Relaxed structures: Bi4S5Te

In Bi4S5Te, every Bi atom was replaced by Y, In or Sb. Each began in the structure of Bi4S5Te, and the atoms and the lattice relaxed within its symmetry.

Bi4S5Te (C2/m), relaxed in r2SCAN (our DFT code):
{"group": "C2/m", "cell": {"a": 18.121, "b": 4.131, "c": 8.587, "beta": 100.64}, "sites": [["Bi", "4i", 0.0148, 0.5, 0.284], ["Bi", "4i", 0.18, 0, 0.1008], ["S", "2c", 0, 0, 0.5], ["S", "4i", 0.1566, 0.5, 0.3242], ["S", "4i", 0.1696, 0.5, 0.8752], ["Te", "2a", 0, 0, 0]]}

Bi4S5Te (C2/m), relaxed in PBEsol (our DFT code):
{"group": "C2/m", "cell": {"a": 17.68, "b": 4.077, "c": 8.554, "beta": 103.0}, "sites": [["Bi", "4i", 0.0112, 0.5, 0.2824], ["Bi", "4i", 0.1819, 0, 0.1108], ["S", "2c", 0, 0, 0.5], ["S", "4i", 0.1602, 0.5, 0.3283], ["S", "4i", 0.1631, 0.5, 0.8781], ["Te", "2a", 0, 0, 0]]}

Bi4S5Te (C2/m), relaxed in r2SCAN+SOC (our DFT code):
{"group": "C2/m", "cell": {"a": 18.273, "b": 4.14, "c": 8.609, "beta": 99.25}, "sites": [["Bi", "4i", 0.0162, 0.5, 0.2844], ["Bi", "4i", 0.1791, 0, 0.0962], ["S", "2c", 0, 0, 0.5], ["S", "4i", 0.1557, 0.5, 0.3225], ["S", "4i", 0.1726, 0.5, 0.8725], ["Te", "2a", 0, 0, 0]]}

Bi4S5Te (C2/m), relaxed in TM (VASP):
{"group": "C2/m", "cell": {"a": 17.73, "b": 4.094, "c": 8.409, "beta": 105.39}, "sites": [["Bi", "4i", 0.0192, 0.5, 0.2877], ["Bi", "4i", 0.1856, 0, 0.1173], ["S", "2c", 0, 0, 0.5], ["S", "4i", 0.1611, 0.5, 0.8776], ["S", "4i", 0.1688, 0.5, 0.3463], ["Te", "2a", 0, 0, 0]]}

Bi4S5Te (C2/m), relaxed in HSE03 (our DFT code):
{"group": "C2/m", "cell": {"a": 18.189, "b": 4.122, "c": 8.629, "beta": 98.57}, "sites": [["Bi", "4i", 0.0124, 0.5, 0.2824], ["Bi", "4i", 0.178, 0, 0.0952], ["S", "2c", 0, 0, 0.5], ["S", "4i", 0.1515, 0.5, 0.316], ["S", "4i", 0.1731, 0.5, 0.8753], ["Te", "2a", 0, 0, 0]]}

Bi4S5Te (C2/m), relaxed in HSE06 (our DFT code):
{"group": "C2/m", "cell": {"a": 18.219, "b": 4.119, "c": 8.621, "beta": 98.16}, "sites": [["Bi", "4i", 0.0125, 0.5, 0.2823], ["Bi", "4i", 0.1777, 0, 0.0941], ["S", "2c", 0, 0, 0.5], ["S", "4i", 0.151, 0.5, 0.3153], ["S", "4i", 0.1741, 0.5, 0.8748], ["Te", "2a", 0, 0, 0]]}

Y4S5Te (C2/m), relaxed in PBEsol (our DFT code):
{"group": "C2/m", "cell": {"a": 17.111, "b": 3.991, "c": 8.243, "beta": 109.27}, "sites": [["S", "2c", 0, 0, 0.5], ["S", "4i", 0.1587, 0.5, 0.8882], ["S", "4i", 0.1674, 0.5, 0.3347], ["Te", "2a", 0, 0, 0], ["Y", "4i", 0.0083, 0.5, 0.2817], ["Y", "4i", 0.1915, 0, 0.1403]]}

Y4S5Te (C2/m), relaxed in HSE06 (our DFT code):
{"group": "C2/m", "cell": {"a": 17.247, "b": 4.031, "c": 8.377, "beta": 107.7}, "sites": [["S", "2c", 0, 0, 0.5], ["S", "4i", 0.16, 0.5, 0.8867], ["S", "4i", 0.1627, 0.5, 0.3252], ["Te", "2a", 0, 0, 0], ["Y", "4i", 0.0051, 0.5, 0.2791], ["Y", "4i", 0.1889, 0, 0.1355]]}

In4S5Te (C2/m), relaxed in PBEsol (our DFT code):
{"group": "C2/m", "cell": {"a": 16.213, "b": 3.872, "c": 8.029, "beta": 106.44}, "sites": [["In", "4i", 0.0047, 0.5, 0.2811], ["In", "4i", 0.1894, 0, 0.1503], ["S", "2c", 0, 0, 0.5], ["S", "4i", 0.162, 0.5, 0.8887], ["S", "4i", 0.1695, 0.5, 0.3484], ["Te", "2a", 0, 0, 0]]}

In4S5Te (C2/m), relaxed in HSE06 (our DFT code):
{"group": "C2/m", "cell": {"a": 16.2, "b": 3.9, "c": 8.095, "beta": 105.88}, "sites": [["In", "4i", 0.002, 0.5, 0.2793], ["In", "4i", 0.1886, 0, 0.1499], ["S", "2c", 0, 0, 0.5], ["S", "4i", 0.1627, 0.5, 0.8873], ["S", "4i", 0.166, 0.5, 0.3409], ["Te", "2a", 0, 0, 0]]}

Sb4S5Te (C2/m), unstable to distortion according to a learned potential, relaxed in PBEsol (our DFT code):
{"group": "C2/m", "cell": {"a": 20.187, "b": 3.954, "c": 8.308, "beta": 95.94}, "sites": [["S", "2c", 0, 0, 0.5], ["S", "4i", 0.135, 0.5, 0.7383], ["S", "4i", 0.2242, 0.5, 0.1647], ["Sb", "4i", 0.015, 0.5, 0.727], ["Sb", "4i", 0.1714, 0, 0.9656], ["Te", "2a", 0, 0, 0]]}

Sb4S5Te (C2/m), unstable to distortion according to a learned potential, relaxed in r2SCAN+SOC (our DFT code):
{"group": "C2/m", "cell": {"a": 21.149, "b": 4.006, "c": 8.316, "beta": 98.83}, "sites": [["S", "2c", 0, 0, 0.5], ["S", "4i", 0.1296, 0.5, 0.7489], ["S", "4i", 0.2332, 0.5, 0.1664], ["Sb", "4i", 0.0144, 0.5, 0.7299], ["Sb", "4i", 0.1732, 0, 0.9738], ["Te", "2a", 0, 0, 0]]}

Sb4S5Te (C2/m), unstable to distortion according to a learned potential, relaxed in HSE03 (our DFT code):
{"group": "C2/m", "cell": {"a": 21.178, "b": 3.99, "c": 8.293, "beta": 98.91}, "sites": [["S", "2c", 0, 0, 0.5], ["S", "4i", 0.1297, 0.5, 0.7515], ["S", "4i", 0.2338, 0.5, 0.1661], ["Sb", "4i", 0.015, 0.5, 0.7304], ["Sb", "4i", 0.1734, 0, 0.9755], ["Te", "2a", 0, 0, 0]]}

Sb4S5Te (C2/m), unstable to distortion according to a learned potential, relaxed in HSE06 (our DFT code):
{"group": "C2/m", "cell": {"a": 21.209, "b": 3.986, "c": 8.287, "beta": 99.25}, "sites": [["S", "2c", 0, 0, 0.5], ["S", "4i", 0.1291, 0.5, 0.7527], ["S", "4i", 0.2347, 0.5, 0.1662], ["Sb", "4i", 0.0146, 0.5, 0.7307], ["Sb", "4i", 0.1735, 0, 0.9765], ["Te", "2a", 0, 0, 0]]}

Y4S5Te (C2/m), held on the lattice of Bi4S5Te, relaxed in r2SCAN (our DFT code):
{"group": "C2/m", "cell": {"a": 18.121, "b": 4.133, "c": 8.586, "beta": 100.57}, "sites": [["S", "2c", 0, 0, 0.5], ["S", "4i", 0.1416, 0.5, 0.2905], ["S", "4i", 0.1676, 0.5, 0.8796], ["Te", "2a", 0, 0, 0], ["Y", "4i", 0.0052, 0.5, 0.7272], ["Y", "4i", 0.1793, 0, 0.1123]]}

Y4S5Te (C2/m), held on the lattice of Bi4S5Te, relaxed in PBEsol (our DFT code):
{"group": "C2/m", "cell": {"a": 17.679, "b": 4.08, "c": 8.55, "beta": 102.96}, "sites": [["S", "2c", 0, 0, 0.5], ["S", "4i", 0.1468, 0.5, 0.295], ["S", "4i", 0.1646, 0.5, 0.882], ["Te", "2a", 0, 0, 0], ["Y", "4i", 0.0036, 0.5, 0.7265], ["Y", "4i", 0.1812, 0, 0.1165]]}

Y4S5Te (C2/m), held on the lattice of Bi4S5Te, relaxed in HSE06 (our DFT code):
{"group": "C2/m", "cell": {"a": 18.167, "b": 4.121, "c": 8.615, "beta": 98.61}, "sites": [["S", "2c", 0, 0, 0.5], ["S", "4i", 0.1377, 0.5, 0.2854], ["S", "4i", 0.1697, 0.5, 0.8803], ["Te", "2a", 0, 0, 0], ["Y", "4i", 0.0068, 0.5, 0.7273], ["Y", "4i", 0.1776, 0, 0.1081]]}
